Relaxed structures: VMo2CrN4

In VMo2CrN4, one Mo atom in 8 was replaced by Ti, Nb or W. All runs used one cell of 32 atoms, in which the atoms and the lattice relaxed.

VMo2CrN4 (P-6m2), relaxed in r2SCAN:
{"group": "P-6m2", "cell": {"a": 2.766, "c": 10.965}, "sites": [["Cr", "1b", 0, 0, 0.5], ["Mo", "2g", 0, 0, 0.251], ["N", "2h", "1/3", "2/3", 0.117], ["N", "2i", "2/3", "1/3", 0.3871], ["V", "1a", 0, 0, 0]]}

VMo2CrN4 (P-6m2), relaxed in r2SCAN+rVV10:
{"group": "P-6m2", "cell": {"a": 2.76, "c": 10.953}, "sites": [["Cr", "1b", 0, 0, 0.5], ["Mo", "2g", 0, 0, 0.2509], ["N", "2h", "1/3", "2/3", 0.117], ["N", "2i", "2/3", "1/3", 0.3871], ["V", "1a", 0, 0, 0]]}

VMo2CrN4 (P-6m2), relaxed in HSE03:
{"group": "P-6m2", "cell": {"a": 2.746, "c": 10.882}, "sites": [["Cr", "1b", 0, 0, 0.5], ["Mo", "2g", 0, 0, 0.2511], ["N", "2h", "1/3", "2/3", 0.1169], ["N", "2i", "2/3", "1/3", 0.3877], ["V", "1a", 0, 0, 0]]}

VMo2CrN4 (P-6m2), relaxed in HSE06:
{"group": "P-6m2", "cell": {"a": 2.743, "c": 10.879}, "sites": [["Cr", "1b", 0, 0, 0.5], ["Mo", "2g", 0, 0, 0.251], ["N", "2h", "1/3", "2/3", 0.1168], ["N", "2i", "2/3", "1/3", 0.3879], ["V", "1a", 0, 0, 0]]}

Ti substituting for Mo in VMo2CrN4 (P-6m2), 1 in 8, relaxed in r2SCAN:
{"group": "P3m1", "cell": {"a": 5.536, "c": 10.921}, "sites": [["Cr", "1a", 0, 0, 0.4981], ["Cr", "3d", 0.5014, 0.0027, 0.4995], ["Mo", "1a", 0, 0, 0.7492], ["Mo", "3d", 0.5003, 0.0005, 0.2515], ["Mo", "3d", 0.5007, 0.0014, 0.7492], ["N", "1b", "1/3", "2/3", 0.387], ["N", "1b", "1/3", "2/3", 0.613], ["N", "1c", "2/3", "1/3", 0.1178], ["N", "1c", "2/3", "1/3", 0.8834], ["N", "3d", 0.1662, 0.3323, 0.1183], ["N", "3d", 0.1667, 0.3333, 0.8832], ["N", "3d", 0.3317, 0.1659, 0.3849], ["N", "3d", 0.333, 0.1665, 0.6124], ["Ti", "1a", 0, 0, 0.2506], ["V", "1a", 0, 0, 0.0017], ["V", "3d", 0.0019, 0.501, 0.0009]]}

Ti substituting for Mo in VMo2CrN4 (P-6m2), 1 in 8, relaxed in PBEsol:
{"group": "P3m1", "cell": {"a": 5.505, "c": 10.852}, "sites": [["Cr", "1a", 0, 0, 0.4983], ["Cr", "3d", 0.5012, 0.0025, 0.4996], ["Mo", "1a", 0, 0, 0.749], ["Mo", "3d", 0.5002, 0.0004, 0.2516], ["Mo", "3d", 0.5003, 0.0006, 0.7489], ["N", "1b", "1/3", "2/3", 0.3862], ["N", "1b", "1/3", "2/3", 0.6134], ["N", "1c", "2/3", "1/3", 0.1179], ["N", "1c", "2/3", "1/3", 0.8829], ["N", "3d", 0.1663, 0.3326, 0.1185], ["N", "3d", 0.1666, 0.3332, 0.8829], ["N", "3d", 0.3319, 0.1659, 0.3846], ["N", "3d", 0.333, 0.1665, 0.6132], ["Ti", "1a", 0, 0, 0.2508], ["V", "1a", 0, 0, 0.0016], ["V", "3d", 0.0017, 0.5008, 0.0007]]}

Ti substituting for Mo in VMo2CrN4 (P-6m2), 1 in 8, relaxed in r2SCAN+rVV10:
{"group": "P3m1", "cell": {"a": 5.523, "c": 10.91}, "sites": [["Cr", "1a", 0, 0, 0.4981], ["Cr", "3d", 0.5013, 0.0027, 0.4995], ["Mo", "1a", 0, 0, 0.7492], ["Mo", "3d", 0.5002, 0.0004, 0.2515], ["Mo", "3d", 0.5007, 0.0014, 0.7492], ["N", "1b", "1/3", "2/3", 0.387], ["N", "1b", "1/3", "2/3", 0.6129], ["N", "1c", "2/3", "1/3", 0.1178], ["N", "1c", "2/3", "1/3", 0.8834], ["N", "3d", 0.1661, 0.3322, 0.1182], ["N", "3d", 0.1667, 0.3333, 0.8832], ["N", "3d", 0.3317, 0.1658, 0.3849], ["N", "3d", 0.333, 0.1665, 0.6123], ["Ti", "1a", 0, 0, 0.2506], ["V", "1a", 0, 0, 0.0017], ["V", "3d", 0.0019, 0.5009, 0.0009]]}

Ti substituting for Mo in VMo2CrN4 (P-6m2), 1 in 8, relaxed in HSE03:
{"group": "P3m1", "cell": {"a": 5.493, "c": 10.848}, "sites": [["Cr", "1a", 0, 0, 0.4982], ["Cr", "3d", 0.5016, 0.0032, 0.4996], ["Mo", "1a", 0, 0, 0.7492], ["Mo", "3d", 0.5002, 0.0003, 0.2515], ["Mo", "3d", 0.5009, 0.0017, 0.7493], ["N", "1b", "1/3", "2/3", 0.3877], ["N", "1b", "1/3", "2/3", 0.6122], ["N", "1c", "2/3", "1/3", 0.1178], ["N", "1c", "2/3", "1/3", 0.8835], ["N", "3d", 0.1662, 0.3324, 0.1178], ["N", "3d", 0.1667, 0.3334, 0.8833], ["N", "3d", 0.3321, 0.166, 0.3856], ["N", "3d", 0.3331, 0.1665, 0.6117], ["Ti", "1a", 0, 0, 0.2507], ["V", "1a", 0, 0, 0.0017], ["V", "3d", 0.0021, 0.501, 0.0009]]}

Ti substituting for Mo in VMo2CrN4 (P-6m2), 1 in 8, relaxed in HSE06:
{"group": "P3m1", "cell": {"a": 5.486, "c": 10.851}, "sites": [["Cr", "1a", 0, 0, 0.498], ["Cr", "3d", 0.5018, 0.0036, 0.4994], ["Mo", "1a", 0, 0, 0.7493], ["Mo", "3d", 0.5002, 0.0004, 0.2514], ["Mo", "3d", 0.5013, 0.0025, 0.7493], ["N", "1b", "1/3", "2/3", 0.3882], ["N", "1b", "1/3", "2/3", 0.6121], ["N", "1c", "2/3", "1/3", 0.118], ["N", "1c", "2/3", "1/3", 0.8838], ["N", "3d", 0.1662, 0.3324, 0.1177], ["N", "3d", 0.1667, 0.3334, 0.8834], ["N", "3d", 0.3321, 0.166, 0.3859], ["N", "3d", 0.333, 0.1665, 0.6114], ["Ti", "1a", 0, 0, 0.2505], ["V", "1a", 0, 0, 0.0017], ["V", "3d", 0.0022, 0.5011, 0.0009]]}

Nb substituting for Mo in VMo2CrN4 (P-6m2), 1 in 8, relaxed in r2SCAN:
{"group": "P3m1", "cell": {"a": 5.543, "c": 10.985}, "sites": [["Cr", "1a", 0, 0, 0.5012], ["Cr", "3d", 0.5003, 0.0006, 0.5006], ["Mo", "1a", 0, 0, 0.7493], ["Mo", "3d", 0.5005, 0.001, 0.7491], ["Mo", "3d", 0.5009, 0.0017, 0.2507], ["N", "1b", "1/3", "2/3", 0.3871], ["N", "1b", "1/3", "2/3", 0.6132], ["N", "1c", "2/3", "1/3", 0.1165], ["N", "1c", "2/3", "1/3", 0.8829], ["N", "3d", 0.1668, 0.3336, 0.8825], ["N", "3d", 0.1675, 0.3349, 0.1156], ["N", "3d", 0.3333, 0.1666, 0.6136], ["N", "3d", 0.3353, 0.1676, 0.3883], ["Nb", "1a", 0, 0, 0.2512], ["V", "1a", 0, 0, 0.9991], ["V", "3d", 0.0013, 0.5006, 0.9994]]}

Nb substituting for Mo in VMo2CrN4 (P-6m2), 1 in 8, relaxed in PBEsol:
{"group": "P3m1", "cell": {"a": 5.514, "c": 10.911}, "sites": [["Cr", "1a", 0, 0, 0.5011], ["Cr", "3d", 0.5003, 0.0006, 0.5005], ["Mo", "1a", 0, 0, 0.7491], ["Mo", "3d", 0.5002, 0.0004, 0.7489], ["Mo", "3d", 0.5005, 0.001, 0.2509], ["N", "1b", "1/3", "2/3", 0.3863], ["N", "1b", "1/3", "2/3", 0.6138], ["N", "1c", "2/3", "1/3", 0.1169], ["N", "1c", "2/3", "1/3", 0.8824], ["N", "3d", 0.1667, 0.3335, 0.8822], ["N", "3d", 0.1676, 0.3353, 0.116], ["N", "3d", 0.3332, 0.1666, 0.6143], ["N", "3d", 0.3355, 0.1678, 0.3877], ["Nb", "1a", 0, 0, 0.2513], ["V", "1a", 0, 0, 0.9992], ["V", "3d", 0.0011, 0.5005, 0.9994]]}

Nb substituting for Mo in VMo2CrN4 (P-6m2), 1 in 8, relaxed in r2SCAN+rVV10:
{"group": "P3m1", "cell": {"a": 5.531, "c": 10.973}, "sites": [["Cr", "1a", 0, 0, 0.5012], ["Cr", "3d", 0.5003, 0.0006, 0.5006], ["Mo", "1a", 0, 0, 0.7493], ["Mo", "3d", 0.5005, 0.0009, 0.7491], ["Mo", "3d", 0.5009, 0.0017, 0.2508], ["N", "1b", "1/3", "2/3", 0.3871], ["N", "1b", "1/3", "2/3", 0.6132], ["N", "1c", "2/3", "1/3", 0.1164], ["N", "1c", "2/3", "1/3", 0.8829], ["N", "3d", 0.1668, 0.3335, 0.8825], ["N", "3d", 0.1675, 0.3349, 0.1156], ["N", "3d", 0.3333, 0.1666, 0.6135], ["N", "3d", 0.3353, 0.1676, 0.3884], ["Nb", "1a", 0, 0, 0.2512], ["V", "1a", 0, 0, 0.9991], ["V", "3d", 0.0012, 0.5006, 0.9994]]}

Nb substituting for Mo in VMo2CrN4 (P-6m2), 1 in 8, relaxed in HSE03:
{"group": "P3m1", "cell": {"a": 5.502, "c": 10.905}, "sites": [["Cr", "1a", 0, 0, 0.5012], ["Cr", "3d", 0.5002, 0.0004, 0.5007], ["Mo", "1a", 0, 0, 0.7492], ["Mo", "3d", 0.5007, 0.0014, 0.7491], ["Mo", "3d", 0.501, 0.002, 0.2508], ["N", "1b", "1/3", "2/3", 0.3879], ["N", "1b", "1/3", "2/3", 0.6126], ["N", "1c", "2/3", "1/3", 0.1163], ["N", "1c", "2/3", "1/3", 0.8831], ["N", "3d", 0.1668, 0.3336, 0.8826], ["N", "3d", 0.1674, 0.3349, 0.1154], ["N", "3d", 0.3334, 0.1667, 0.6129], ["N", "3d", 0.3354, 0.1677, 0.3889], ["Nb", "1a", 0, 0, 0.2514], ["V", "1a", 0, 0, 0.9991], ["V", "3d", 0.0014, 0.5007, 0.9994]]}

Nb substituting for Mo in VMo2CrN4 (P-6m2), 1 in 8, relaxed in HSE06:
{"group": "P3m1", "cell": {"a": 5.496, "c": 10.905}, "sites": [["Cr", "1a", 0, 0, 0.5012], ["Cr", "3d", 0.5002, 0.0004, 0.5007], ["Mo", "1a", 0, 0, 0.7493], ["Mo", "3d", 0.5008, 0.0015, 0.7492], ["Mo", "3d", 0.5012, 0.0024, 0.2507], ["N", "1b", "1/3", "2/3", 0.3881], ["N", "1b", "1/3", "2/3", 0.6124], ["N", "1c", "2/3", "1/3", 0.1162], ["N", "1c", "2/3", "1/3", 0.8832], ["N", "3d", 0.1668, 0.3337, 0.8827], ["N", "3d", 0.1674, 0.3348, 0.1153], ["N", "3d", 0.3334, 0.1667, 0.6127], ["N", "3d", 0.3354, 0.1677, 0.3891], ["Nb", "1a", 0, 0, 0.2513], ["V", "1a", 0, 0, 0.9991], ["V", "3d", 0.0015, 0.5007, 0.9994]]}

W substituting for Mo in VMo2CrN4 (P-6m2), 1 in 8, relaxed in r2SCAN:
{"group": "P3m1", "cell": {"a": 5.533, "c": 10.974}, "sites": [["Cr", "1a", 0, 0, 0.5008], ["Cr", "3d", 0.0008, 0.5004, 0.5002], ["Mo", "1a", 0, 0, 0.749], ["Mo", "3d", 0.5001, 0.0002, 0.7491], ["Mo", "3d", 0.5006, 0.0013, 0.251], ["N", "1b", "1/3", "2/3", 0.3871], ["N", "1b", "1/3", "2/3", 0.613], ["N", "1c", "2/3", "1/3", 0.1166], ["N", "1c", "2/3", "1/3", 0.8831], ["N", "3d", 0.1656, 0.3313, 0.1173], ["N", "3d", 0.1667, 0.3335, 0.8829], ["N", "3d", 0.3314, 0.1657, 0.3867], ["N", "3d", 0.3336, 0.1668, 0.613], ["V", "1a", 0, 0, 0.9993], ["V", "3d", 0, 0.5, 0.9998], ["W", "1a", 0, 0, 0.251]]}

W substituting for Mo in VMo2CrN4 (P-6m2), 1 in 8, relaxed in PBEsol:
{"group": "P3m1", "cell": {"a": 5.505, "c": 10.905}, "sites": [["Cr", "1a", 0, 0, 0.5008], ["Cr", "3d", 0.0007, 0.5003, 0.5002], ["Mo", "1a", 0, 0, 0.7489], ["Mo", "3d", 0.5, 0.0001, 0.7489], ["Mo", "3d", 0.5003, 0.0007, 0.2511], ["N", "1b", "1/3", "2/3", 0.3864], ["N", "1b", "1/3", "2/3", 0.6137], ["N", "1c", "2/3", "1/3", 0.117], ["N", "1c", "2/3", "1/3", 0.8827], ["N", "3d", 0.1659, 0.3317, 0.1174], ["N", "3d", 0.1667, 0.3335, 0.8826], ["N", "3d", 0.3318, 0.1659, 0.3862], ["N", "3d", 0.3335, 0.1668, 0.6138], ["V", "1a", 0, 0, 0.9993], ["V", "3d", 0, 0.5, 0.9998], ["W", "1a", 0, 0, 0.2511]]}

W substituting for Mo in VMo2CrN4 (P-6m2), 1 in 8, relaxed in r2SCAN+rVV10:
{"group": "P3m1", "cell": {"a": 5.521, "c": 10.961}, "sites": [["Cr", "1a", 0, 0, 0.5007], ["Cr", "3d", 0.0008, 0.5004, 0.5002], ["Mo", "1a", 0, 0, 0.749], ["Mo", "3d", 0.5001, 0.0002, 0.7491], ["Mo", "3d", 0.5006, 0.0012, 0.251], ["N", "1b", "1/3", "2/3", 0.3871], ["N", "1b", "1/3", "2/3", 0.613], ["N", "1c", "2/3", "1/3", 0.1166], ["N", "1c", "2/3", "1/3", 0.8832], ["N", "3d", 0.1657, 0.3313, 0.1172], ["N", "3d", 0.1667, 0.3335, 0.8829], ["N", "3d", 0.3314, 0.1657, 0.3868], ["N", "3d", 0.3336, 0.1668, 0.613], ["V", "1a", 0, 0, 0.9993], ["V", "3d", 0, 0.5, 0.9998], ["W", "1a", 0, 0, 0.251]]}

W substituting for Mo in VMo2CrN4 (P-6m2), 1 in 8, relaxed in HSE03:
{"group": "P3m1", "cell": {"a": 5.494, "c": 10.89}, "sites": [["Cr", "1a", 0, 0, 0.5007], ["Cr", "3d", 0.0009, 0.5005, 0.5001], ["Mo", "1a", 0, 0, 0.7488], ["Mo", "3d", 0.5002, 0.0003, 0.7489], ["Mo", "3d", 0.5007, 0.0015, 0.251], ["N", "1b", "1/3", "2/3", 0.3878], ["N", "1b", "1/3", "2/3", 0.6126], ["N", "1c", "2/3", "1/3", 0.1164], ["N", "1c", "2/3", "1/3", 0.8834], ["N", "3d", 0.1657, 0.3315, 0.117], ["N", "3d", 0.1667, 0.3335, 0.8831], ["N", "3d", 0.3318, 0.1659, 0.3877], ["N", "3d", 0.3337, 0.1669, 0.6126], ["V", "1a", 0, 0, 0.9991], ["V", "3d", 0.0001, 0.5, 0.9997], ["W", "1a", 0, 0, 0.2511]]}
